Relaxed structures: Pd2SnP

Films of Pd2SnP were cut with (001), (010) or (100) faces. Each has the bulk's composition, and bare surfaces. Indices refer to the conventional cell of the ordered crystal (Pnma). The in-plane lattice was held at the bulk's, and all atoms relaxed.

Pd2SnP (Pnma), relaxed in PBEsol:
{"group": "Pnma", "cell": {"a": 13.907, "b": 3.675, "c": 5.438}, "sites": [["P", "4c", 0.0397, 0.75, 0.297], ["Pd", "4c", 0.0786, 0.25, 0.0156], ["Pd", "4c", 0.1223, 0.25, 0.5079], ["Sn", "4c", 0.2046, 0.75, 0.8098]]}

The (001) surface of Pd2SnP (Pnma), 13.6 Å film, relaxed in r2SCAN:
40
Lattice="13.8564 0 0 0 3.7201 0 0 0 26.0909" pbc="T T F"
P 13.297 0.93 6.49
Sn 9.629 2.79 6.708
Pd 1.558 0.93 7.53
Pd 7.915 0.93 7.525
Pd 5.678 2.79 7.542
Pd 12.194 2.79 7.487
Sn 4.036 0.93 8.598
P 0.578 2.79 8.55
P 7.435 2.79 8.995
Sn 11.088 0.93 9.237
Pd 1.193 0.93 10.284
Pd 8.585 0.93 10.269
Pd 5.241 2.79 10.318
Pd 12.866 2.79 10.349
P 6.358 0.93 11.432
Sn 2.856 2.79 11.418
P 13.323 0.93 11.882
Sn 9.742 2.79 11.893
Pd 5.825 2.79 13.002
Pd 12.162 2.79 13.037
Pd 1.695 0.93 13.054
Pd 8.031 0.93 13.089
Sn 4.114 0.93 14.198
P 0.533 2.79 14.209
Sn 11 0.93 14.673
P 7.498 2.79 14.659
Pd 0.991 0.93 15.742
Pd 8.616 0.93 15.773
Pd 5.271 2.79 15.822
Pd 12.663 2.79 15.807
Sn 2.768 2.79 16.854
P 6.422 0.93 17.096
P 13.278 0.93 17.54
Sn 9.82 2.79 17.493
Pd 8.179 0.93 18.548
Pd 1.663 0.93 18.604
Pd 5.941 2.79 18.566
Pd 12.298 2.79 18.561
Sn 4.227 0.93 19.383
P 0.559 2.79 19.601

The (001) surface of Pd2SnP (Pnma), 13.6 Å film, relaxed in PBEsol:
40
Lattice="13.9064 0 0 0 3.6737 0 0 0 26.0909" pbc="T T F"
P 13.362 0.918 6.591
Sn 9.662 2.755 6.85
Pd 1.582 0.918 7.583
Pd 7.915 0.918 7.623
Pd 5.738 2.755 7.599
Pd 12.238 2.755 7.566
Sn 4.053 0.918 8.607
P 0.572 2.755 8.599
P 7.442 2.755 9.106
Sn 11.128 0.918 9.326
Pd 1.157 0.918 10.296
Pd 8.621 0.918 10.31
Pd 5.252 2.755 10.344
Pd 12.916 2.755 10.394
P 6.388 0.918 11.425
Sn 2.856 2.755 11.389
P 13.376 0.918 11.931
Sn 9.783 2.755 11.957
Pd 1.7 0.918 13.038
Pd 5.869 2.755 12.994
Pd 8.038 0.918 13.097
Pd 12.207 2.755 13.053
Sn 4.123 0.918 14.134
P 0.531 2.755 14.16
Sn 11.05 0.918 14.702
P 7.519 2.755 14.666
Pd 0.99 0.918 15.697
Pd 8.654 0.918 15.747
Pd 5.286 2.755 15.781
Pd 12.75 2.755 15.795
Sn 2.779 2.755 16.765
P 6.464 0.918 16.985
P 13.335 0.918 17.492
Sn 9.853 2.755 17.484
Pd 1.669 0.918 18.525
Pd 8.169 0.918 18.492
Pd 5.991 2.755 18.468
Pd 12.324 2.755 18.508
Sn 4.244 0.918 19.241
P 0.544 2.755 19.5

The (010) surface of Pd2SnP (Pnma), 9.2 Å film, relaxed in r2SCAN:
40
Lattice="5.5131 0 0 0 13.8564 0 0 0 20.3901" pbc="T T F"
P 1.046 0.55 6.549
Sn 4.436 3.083 6.467
P 1.711 7.478 6.549
Sn 3.834 10.011 6.467
Pd 2.886 5.411 6.758
Pd 0.12 5.74 6.815
Pd 5.384 12.339 6.758
Pd 2.637 12.668 6.815
Pd 2.76 1.459 7.988
Pd 5.51 8.387 7.988
Sn 1.379 3.844 8.268
Sn 1.377 10.772 8.268
P 4.15 6.384 8.409
P 4.119 13.312 8.409
Pd 0.026 1.373 8.657
Pd 2.73 8.301 8.657
P 1.653 0.538 10.195
Sn 3.921 2.932 10.195
Pd 5.477 5.288 10.195
Pd 2.733 5.448 10.195
P 1.104 7.466 10.195
Sn 4.349 9.86 10.195
Pd 2.792 12.216 10.195
Pd 0.023 12.376 10.195
Pd 0.026 1.373 11.733
Pd 2.73 8.301 11.733
P 4.15 6.384 11.981
P 4.119 13.312 11.981
Sn 1.379 3.844 12.123
Sn 1.377 10.772 12.123
Pd 2.76 1.459 12.403
Pd 5.51 8.387 12.403
Pd 2.886 5.411 13.632
Pd 0.12 5.74 13.575
Pd 5.384 12.339 13.632
Pd 2.637 12.668 13.575
P 1.046 0.55 13.841
P 1.711 7.478 13.841
Sn 4.436 3.083 13.923
Sn 3.834 10.011 13.923

The (010) surface of Pd2SnP (Pnma), 9.2 Å film, relaxed in PBEsol:
40
Lattice="5.4391 0 0 0 13.9064 0 0 0 20.3901" pbc="T T F"
Sn 4.399 3.083 6.521
Sn 3.759 10.036 6.521
P 0.971 0.534 6.609
P 1.748 7.487 6.609
Pd 2.864 5.389 6.779
Pd 5.295 12.342 6.779
Pd 0.143 5.759 6.865
Pd 2.577 12.713 6.865
Pd 2.715 1.445 8.007
Pd 0.004 8.398 8.007
Sn 1.371 3.847 8.311
Sn 1.349 10.8 8.311
P 4.082 6.429 8.419
P 4.077 13.382 8.419
Pd 0.022 1.391 8.707
Pd 2.698 8.345 8.707
P 1.683 0.548 10.195
Sn 3.859 2.98 10.195
Pd 5.393 5.321 10.195
Pd 2.687 5.541 10.195
P 1.036 7.501 10.195
Sn 4.3 9.933 10.195
Pd 2.766 12.274 10.195
Pd 0.033 12.495 10.195
Pd 0.022 1.391 11.684
Pd 2.698 8.345 11.684
P 4.082 6.429 11.971
P 4.077 13.382 11.971
Sn 1.371 3.847 12.079
Sn 1.349 10.8 12.079
Pd 2.715 1.445 12.383
Pd 0.004 8.398 12.383
Pd 0.143 5.759 13.525
Pd 2.577 12.713 13.525
Pd 2.864 5.389 13.611
Pd 5.295 12.342 13.611
P 0.971 0.534 13.781
P 1.748 7.487 13.781
Sn 4.399 3.083 13.87
Sn 3.759 10.036 13.87

The (100) surface of Pd2SnP (Pnma), 13.8 Å film, relaxed in r2SCAN:
16
Lattice="3.7201 0 0 0 5.5131 0 0 0 25.571" pbc="T T F"
Sn 2.79 4.495 6.521
Pd 0.93 2.78 7.852
Pd 0.93 0.022 8.227
P 2.79 1.561 8.686
P 0.93 3.932 9.947
Pd 2.79 5.445 10.467
Pd 2.79 2.712 10.987
Sn 0.93 1.107 12.185
Sn 2.79 3.863 13.385
Pd 0.93 5.468 14.584
Pd 0.93 2.688 15.104
P 2.79 1.176 15.624
P 0.93 4.317 16.885
Pd 2.79 2.778 17.344
Pd 2.79 0.023 17.719
Sn 0.93 1.739 19.05

The (100) surface of Pd2SnP (Pnma), 13.8 Å film, relaxed in PBEsol:
16
Lattice="3.6737 0 0 0 5.4391 0 0 0 25.571" pbc="T T F"
Sn 2.755 4.473 6.487
Pd 0.918 2.749 7.788
Pd 0.918 0.035 8.22
P 2.755 1.58 8.695
P 0.918 3.846 9.915
Pd 2.755 5.364 10.414
Pd 2.755 2.672 10.989
Sn 0.918 1.038 12.168
Sn 2.755 3.757 13.402
Pd 0.918 5.392 14.582
Pd 0.918 2.645 15.157
P 2.755 1.126 15.656
P 0.918 4.3 16.876
Pd 2.755 2.754 17.351
Pd 2.755 0.029 17.783
Sn 0.918 1.753 19.084
